Relaxed structures: Pt3Si4

In Pt3Si4, every Pt atom was replaced by Ge, Pd or Ir. Each began in the structure of Pt3Si4, and the atoms and the lattice relaxed within its symmetry.

Pt3Si4 (C2/m), relaxed in r2SCAN (VASP):
{"group": "C2/m", "cell": {"a": 6.659, "b": 3.863, "c": 8.99, "beta": 104.9}, "sites": [["Pt", "2a", 0, 0, 0], ["Pt", "4i", 0.0967, 0, 0.3087], ["Si", "4i", 0.1191, 0.5, 0.8592], ["Si", "4i", 0.2002, 0, 0.588]]}

Ge3Si4 (R-3m), unstable to distortion according to a learned potential, relaxed in PBEsol (VASP):
{"group": "R-3m", "cell": {"a": 3.623, "c": 32.841}, "sites": [["Ge", "3a", 0, 0, 0], ["Ge", "6c", 0, 0, 0.0928], ["Si", "6c", 0, 0, 0.1847], ["Si", "6c", 0, 0, 0.3819]]}

Pd3Si4 (R-3m), relaxed in PBEsol (VASP):
{"group": "R-3m", "cell": {"a": 3.791, "c": 26.218}, "sites": [["Pd", "3a", 0, 0, 0], ["Pd", "6c", 0, 0, 0.1001], ["Si", "6c", 0, 0, 0.1936], ["Si", "6c", 0, 0, 0.3811]]}

Ir3Si4 (R-3m), unstable to distortion according to a learned potential, relaxed in PBEsol (VASP):
{"group": "R-3m", "cell": {"a": 3.725, "c": 26.471}, "sites": [["Ir", "3a", 0, 0, 0], ["Ir", "6c", 0, 0, 0.102], ["Si", "6c", 0, 0, 0.1943], ["Si", "6c", 0, 0, 0.378]]}

Ge3Si4 (C2/m), held on the lattice of Pt3Si4, relaxed in PBEsol (VASP):
{"group": "C2/m", "cell": {"a": 6.645, "b": 3.851, "c": 8.949, "beta": 104.6}, "sites": [["Ge", "2a", 0, 0, 0], ["Ge", "4i", 0.1327, 0, 0.2978], ["Si", "4i", 0.1047, 0.5, 0.8579], ["Si", "4i", 0.1703, 0, 0.5884]]}

Ge3Si4 (C2/m), held on the lattice of Pt3Si4, relaxed in r2SCAN (VASP):
{"group": "C2/m", "cell": {"a": 6.659, "b": 3.863, "c": 8.99, "beta": 104.9}, "sites": [["Ge", "2a", 0, 0, 0], ["Ge", "4i", 0.1679, 0, 0.3041], ["Si", "4i", 0.1004, 0.5, 0.8702], ["Si", "4i", 0.1385, 0, 0.6067]]}
